Relaxed structures: Al8Se7S

In Al8Se7S, one Se atom in 14 (site 5 of 7) was replaced by Sb or I. All runs used one cell of 32 atoms, in which the atoms and the lattice relaxed.

Sb substituting for Se (site 5 of 7) in Al8Se7S (Pm), 1 in 14, relaxed in r2SCAN+D3(BJ) (VASP):
32
Lattice="-6.4804 -3.7415 -0.002 6.4804 -3.7415 0.002 -2.1552 -3.7415 16.3055" pbc="T T T"
Al -3.24 -5.612 0.033
Al 0.003 -7.485 0.051
Al 3.242 -5.612 0.053
Al 0.003 -3.74 0.051
Al -0.001 -7.488 2.624
Al -3.241 -5.612 2.599
Al 3.244 -5.612 2.626
Al -0.001 -3.737 2.624
Se -1.088 -5.612 3.742
Se -4.316 -3.748 3.746
Se 2.164 -3.735 3.748
Se -1.08 -1.871 3.77
Sb 1.085 -5.612 6.811
Se -2.166 -7.476 7.217
Se -5.389 -5.612 7.186
Se -2.166 -3.748 7.217
Al -1.069 -9.354 8.306
Al -4.335 -7.49 8.322
Al 2.145 -7.476 8.324
Al -1.06 -5.612 8.321
Al -1.032 -9.354 10.879
Al -4.358 -7.477 10.895
Al 2.123 -7.489 10.897
Al -1.038 -5.612 10.891
S -5.402 -5.612 11.875
S 1.084 -5.612 11.864
Se -2.156 -7.487 12.011
Se -2.156 -3.737 12.011
Se -3.23 -9.354 15.222
Se -6.473 -7.479 15.212
Se 0.007 -7.487 15.214
Se -3.235 -5.612 15.222

Sb substituting for Se (site 5 of 7) in Al8Se7S (Pm), 1 in 14, relaxed in rev-vdW-DF2 (VASP):
32
Lattice="-6.5188 -3.7638 -0.0024 6.5188 -3.7638 0.0024 -2.167 -3.7638 16.2267" pbc="T T T"
Al 0.005 -7.53 0.043
Al -3.261 -5.646 0.018
Al 3.26 -5.646 0.045
Al 0.005 -3.761 0.043
Al 0 -7.534 2.626
Al -3.26 -5.646 2.593
Al 3.265 -5.646 2.628
Al 0 -3.758 2.626
Se -1.096 -5.646 3.772
Se -4.339 -3.773 3.776
Se 2.18 -3.755 3.778
Se -1.086 -1.882 3.805
Sb 1.092 -5.646 6.721
Se -2.181 -7.519 7.138
Se -5.418 -5.646 7.107
Se -2.181 -3.773 7.138
Al -1.075 -9.41 8.251
Al -4.368 -7.544 8.27
Al 2.151 -7.512 8.273
Al -1.055 -5.646 8.266
Al -1.037 -9.41 10.834
Al -1.042 -5.646 10.846
Al -4.384 -7.521 10.853
Al 2.135 -7.534 10.856
S 1.09 -5.646 11.849
S -5.435 -5.646 11.858
Se -2.167 -7.532 11.997
Se -2.167 -3.76 11.997
Se -3.247 -9.41 15.105
Se -6.511 -7.522 15.092
Se 0.008 -7.533 15.095
Se -3.254 -5.646 15.106

Sb substituting for Se (site 5 of 7) in Al8Se7S (Pm), 1 in 14, relaxed in LDA (CP2K):
32
Lattice="-6.4151 -3.704 -0.0009 6.4151 -3.704 0.0009 -2.1363 -3.704 16.0219" pbc="T T T"
Al 0.004 -7.409 0.036
Al -3.209 -5.556 0.013
Al 3.207 -5.556 0.036
Al 0.004 -3.703 0.036
Al 0.001 -7.413 2.589
Al -3.208 -5.556 2.559
Al 3.213 -5.556 2.59
Al 0.001 -3.699 2.589
Se -1.077 -5.556 3.73
Se -4.27 -3.712 3.734
Se 2.145 -3.696 3.735
Se -1.068 -1.852 3.757
Sb 1.073 -5.556 6.634
Se -2.148 -7.399 7.048
Se -5.332 -5.556 7.019
Se -2.148 -3.713 7.048
Al -1.059 -9.26 8.152
Al -4.303 -7.431 8.166
Al 2.112 -7.385 8.167
Al -1.031 -5.556 8.163
Al -1.026 -9.26 10.703
Al -4.318 -7.404 10.719
Al 2.097 -7.412 10.72
Al -1.029 -5.556 10.712
S -5.351 -5.556 11.724
S 1.07 -5.556 11.72
Se -2.137 -7.411 11.858
Se -2.137 -3.701 11.858
Se -3.2 -9.26 14.899
Se -6.412 -7.403 14.888
Se 0.003 -7.413 14.889
Se -3.206 -5.556 14.903

I substituting for Se (site 5 of 7) in Al8Se7S (Pm), 1 in 14, spin-polarized, relaxed in r2SCAN+D3(BJ) (VASP):
32
Lattice="-6.4599 -3.7322 -0.0012 6.4599 -3.7322 0.0012 -2.1504 -3.7322 16.4532" pbc="T T T"
Al 0.005 -7.465 0.052
Al -3.231 -5.598 0.054
Al 3.23 -5.598 0.055
Al 0.005 -3.732 0.052
Al 0.004 -7.466 2.623
Al -3.23 -5.598 2.622
Al 3.231 -5.598 2.625
Al 0.004 -3.731 2.623
Se -1.076 -5.598 3.765
Se -4.303 -3.733 3.77
Se 2.157 -3.731 3.771
Se -1.074 -1.866 3.77
Se -5.419 -5.598 7.139
Se -2.135 -7.501 7.163
I 1.077 -5.598 7.174
Se -2.135 -3.695 7.163
Al -1.064 -9.33 8.378
Al -4.135 -7.15 8.482
Al -1.432 -5.598 8.483
Al -4.135 -4.047 8.482
Al -1.037 -9.33 10.958
Al 2.121 -7.486 10.991
Al -4.338 -7.443 10.99
Al -1.059 -5.598 10.986
S 1.077 -5.598 11.92
S -5.399 -5.598 11.966
Se -2.149 -7.477 12.109
Se -2.149 -3.72 12.109
Se -3.227 -9.33 15.37
Se -6.451 -7.465 15.359
Se 0.009 -7.464 15.36
Se -3.226 -5.598 15.367

I substituting for Se (site 5 of 7) in Al8Se7S (Pm), 1 in 14, spin-polarized, relaxed in rev-vdW-DF2 (VASP):
32
Lattice="-6.499 -3.7565 -0.0016 6.499 -3.7565 0.0016 -2.1624 -3.7565 16.3678" pbc="T T T"
Al 0.007 -7.513 0.041
Al -3.251 -5.635 0.037
Al 3.247 -5.635 0.044
Al 0.007 -3.757 0.041
Al 0.004 -7.514 2.621
Al -3.251 -5.635 2.615
Al 3.249 -5.635 2.623
Al 0.004 -3.756 2.621
Se -1.084 -5.635 3.79
Se -4.328 -3.759 3.796
Se 2.171 -3.754 3.797
Se -1.081 -1.878 3.796
Se -2.147 -7.55 7.085
Se -5.448 -5.635 7.059
I 1.086 -5.635 7.092
Se -2.147 -3.719 7.085
Al -1.067 -9.391 8.325
Al -4.163 -7.203 8.429
Al -1.43 -5.635 8.427
Al -4.163 -4.067 8.429
Al -1.044 -9.391 10.912
Al -4.368 -7.493 10.949
Al -1.06 -5.635 10.942
Al 2.131 -7.533 10.951
S -5.432 -5.635 11.94
S 1.083 -5.635 11.909
Se -2.162 -7.524 12.087
Se -2.162 -3.746 12.087
Se -3.245 -9.391 15.243
Se -6.489 -7.512 15.23
Se 0.01 -7.514 15.232
Se -3.245 -5.635 15.244

I substituting for Se (site 5 of 7) in Al8Se7S (Pm), 1 in 14, spin-polarized, relaxed in LDA (CP2K):
32
Lattice="-6.3944 -3.6958 -0.0025 6.3944 -3.6958 0.0025 -2.1253 -3.6958 16.1918" pbc="T T T"
Al 0.007 -7.391 0.038
Al -3.199 -5.544 0.035
Al 3.195 -5.544 0.039
Al 0.007 -3.696 0.038
Al 0.004 -7.392 2.588
Al -3.198 -5.544 2.583
Al 3.197 -5.544 2.59
Al 0.004 -3.695 2.588
Se -1.066 -5.544 3.751
Se -4.259 -3.697 3.756
Se 2.135 -3.694 3.759
Se -1.065 -1.848 3.756
Se -2.112 -7.427 7.012
Se -5.361 -5.544 6.984
I 1.069 -5.544 7.004
Se -2.112 -3.66 7.012
Al -1.05 -9.24 8.247
Al -4.101 -7.093 8.337
Al -1.4 -5.544 8.339
Al -4.101 -3.995 8.337
Al -1.024 -9.24 10.801
Al -4.292 -7.37 10.83
Al 2.103 -7.413 10.832
Al -1.044 -5.544 10.825
S -5.339 -5.544 11.826
S 1.069 -5.544 11.79
Se -2.125 -7.402 11.968
Se -2.125 -3.686 11.968
Se -3.19 -9.24 15.07
Se -6.382 -7.392 15.057
Se 0.012 -7.392 15.06
Se -3.19 -5.544 15.07
